Computed properties of TiSiAs2O (Cm)

This crystal was modelled from TiSiN2O (Cc; itself made from Si2N2O by substitution) by replacing N by As.

PBEsol: plane-wave DFT (GPAW), gave the structure
SevenNet-0: machine-learned potential, relaxed for itself

Computing times, on virtual CPUs of a shared server
Method | k-points | One run
PBEsol (GPAW) | 5×5×5 | 4.3 min on 6 CPUs
r2SCAN (VASP) | 5×5×5 | not given
SevenNet-0 | n/a | under 1 s on 1 CPU
One run is the wall time to compute the 10-atom cell from scratch, at fixed geometry with those k-points, plus any analysis of its bands, orbitals and charges, which differs between methods.

An atom moved by 1.2 Å as the cell relaxed, so its bonds may not be those that it was built with. The cell's proportions changed by 64% as it relaxed.

Method | Formation energy (eV/atom) | Volume per atom (Å³)
PBEsol | −0.932 | 17.14
SevenNet-0 | −0.970 | 18.01

It has no band gap in PBEsol.

At 0 K, SevenNet-0 finds it unstable, with imaginary vibration at the zone centre (down to 83i cm⁻¹).

data_TiSiAs2O
_symmetry_space_group_name_H-M 'Cm'
_symmetry_Int_Tables_number 8
_cell_length_a 5.349
_cell_length_b 4.877
_cell_length_c 7.043
_cell_angle_alpha 90
_cell_angle_beta 111.1
_cell_angle_gamma 90
loop_
_atom_site_label
_atom_site_fract_x
_atom_site_fract_y
_atom_site_fract_z
As1 0.7862 0 0.6639
As2 0.087 0 0.361
O1 0.4392 0 0.9839
Si1 0.3908 0 0.7345
Ti1 0.5395 0 0.2567

Ti has 5 As at 2.53 to 2.77 and 1 O at 1.80 Å; Si has 4 As at 2.34 to 2.55 and 1 O at 1.68 Å.